Relaxed structures: Cd2SnGeAs4

In Cd2SnGeAs4, every Ge atom was replaced by Si or Pb. Each began in the structure of Cd2SnGeAs4, and the atoms and the lattice relaxed within its symmetry.

Cd2SnGeAs4 (I-42m), relaxed in BEEF-vdW (VASP):
{"group": "I-42m", "cell": {"a": 6.043, "c": 12.522}, "sites": [["As", "8i", 0.2359, 0.2359, 0.6212], ["Cd", "4d", 0, 0.5, 0.25], ["Ge", "2b", 0, 0, 0.5], ["Sn", "2a", 0, 0, 0]]}

Cd2SnGeAs4 (I-42m), relaxed in HISS (our DFT code):
{"group": "I-42m", "cell": {"a": 5.857, "c": 12.25}, "sites": [["As", "8i", 0.2361, 0.2361, 0.6199], ["Cd", "4d", 0, 0.5, 0.25], ["Ge", "2b", 0, 0, 0.5], ["Sn", "2a", 0, 0, 0]]}

Cd2SnGeAs4 (I-42m), relaxed in HSE06 (our DFT code):
{"group": "I-42m", "cell": {"a": 5.903, "c": 12.316}, "sites": [["As", "8i", 0.2361, 0.2361, 0.6204], ["Cd", "4d", 0, 0.5, 0.25], ["Ge", "2b", 0, 0, 0.5], ["Sn", "2a", 0, 0, 0]]}

Cd2SnGeAs4 (I-42m), relaxed in LDA (CP2K):
{"group": "I-42m", "cell": {"a": 5.847, "c": 12.068}, "sites": [["As", "8i", 0.2364, 0.2364, 0.6222], ["Cd", "4d", 0, 0.5, 0.25], ["Ge", "2b", 0, 0, 0.5], ["Sn", "2a", 0, 0, 0]]}

Cd2SnSiAs4 (I-42m), relaxed in HSE06 (our DFT code):
{"group": "I-42m", "cell": {"a": 5.828, "c": 12.292}, "sites": [["As", "8i", 0.2293, 0.2293, 0.618], ["Cd", "4d", 0, 0.5, 0.25], ["Si", "2b", 0, 0, 0.5], ["Sn", "2a", 0, 0, 0]]}

Cd2SnSiAs4 (I-42m), relaxed in LDA (CP2K):
{"group": "I-42m", "cell": {"a": 5.781, "c": 12.058}, "sites": [["As", "8i", 0.2303, 0.2303, 0.6199], ["Cd", "4d", 0, 0.5, 0.25], ["Si", "2b", 0, 0, 0.5], ["Sn", "2a", 0, 0, 0]]}

Cd2SnPbAs4 (I-42m), relaxed in PBEsol (our DFT code):
{"group": "I-42m", "cell": {"a": 6.123, "c": 12.241}, "sites": [["As", "8i", 0.2427, 0.2427, 0.1303], ["Cd", "4d", 0, 0.5, 0.25], ["Pb", "2b", 0, 0, 0.5], ["Sn", "2a", 0, 0, 0]]}

Cd2SnPbAs4 (I-42m), relaxed in BEEF-vdW (VASP):
{"group": "I-42m", "cell": {"a": 6.283, "c": 12.614}, "sites": [["As", "8i", 0.2417, 0.2417, 0.129], ["Cd", "4d", 0, 0.5, 0.25], ["Pb", "2b", 0, 0, 0.5], ["Sn", "2a", 0, 0, 0]]}

Cd2SnPbAs4 (I-42m), relaxed in HISS (our DFT code):
{"group": "I-42m", "cell": {"a": 6.076, "c": 12.353}, "sites": [["As", "8i", 0.2435, 0.2435, 0.1271], ["Cd", "4d", 0, 0.5, 0.25], ["Pb", "2b", 0, 0, 0.5], ["Sn", "2a", 0, 0, 0]]}

Cd2SnPbAs4 (I-42m), relaxed in HSE06 (our DFT code):
{"group": "I-42m", "cell": {"a": 6.128, "c": 12.408}, "sites": [["As", "8i", 0.2432, 0.2432, 0.1278], ["Cd", "4d", 0, 0.5, 0.25], ["Pb", "2b", 0, 0, 0.5], ["Sn", "2a", 0, 0, 0]]}

Cd2SnPbAs4 (I-42m), relaxed in LDA (CP2K):
{"group": "I-42m", "cell": {"a": 6.04, "c": 12.157}, "sites": [["As", "8i", 0.2445, 0.2445, 0.129], ["Cd", "4d", 0, 0.5, 0.25], ["Pb", "2b", 0, 0, 0.5], ["Sn", "2a", 0, 0, 0]]}

Cd2SnSiAs4 (I-42m), held on the lattice of Cd2SnGeAs4, relaxed in r2SCAN (our DFT code):
{"group": "I-42m", "cell": {"a": 5.905, "c": 12.295}, "sites": [["As", "8i", 0.2287, 0.2287, 0.6185], ["Cd", "4d", 0, 0.5, 0.25], ["Si", "2b", 0, 0, 0.5], ["Sn", "2a", 0, 0, 0]]}

Cd2SnSiAs4 (I-42m), held on the lattice of Cd2SnGeAs4, relaxed in PBEsol (our DFT code):
{"group": "I-42m", "cell": {"a": 5.9, "c": 12.16}, "sites": [["As", "8i", 0.2287, 0.2287, 0.62], ["Cd", "4d", 0, 0.5, 0.25], ["Si", "2b", 0, 0, 0.5], ["Sn", "2a", 0, 0, 0]]}

Cd2SnSiAs4 (I-42m), held on the lattice of Cd2SnGeAs4, relaxed in HSE06 (our DFT code):
{"group": "I-42m", "cell": {"a": 5.903, "c": 12.316}, "sites": [["As", "8i", 0.2293, 0.2293, 0.618], ["Cd", "4d", 0, 0.5, 0.25], ["Si", "2b", 0, 0, 0.5], ["Sn", "2a", 0, 0, 0]]}

Cd2SnSiAs4 (I-42m), held on the lattice of Cd2SnGeAs4, relaxed in LDA (CP2K):
{"group": "I-42m", "cell": {"a": 5.847, "c": 12.068}, "sites": [["As", "8i", 0.2302, 0.2302, 0.6201], ["Cd", "4d", 0, 0.5, 0.25], ["Si", "2b", 0, 0, 0.5], ["Sn", "2a", 0, 0, 0]]}
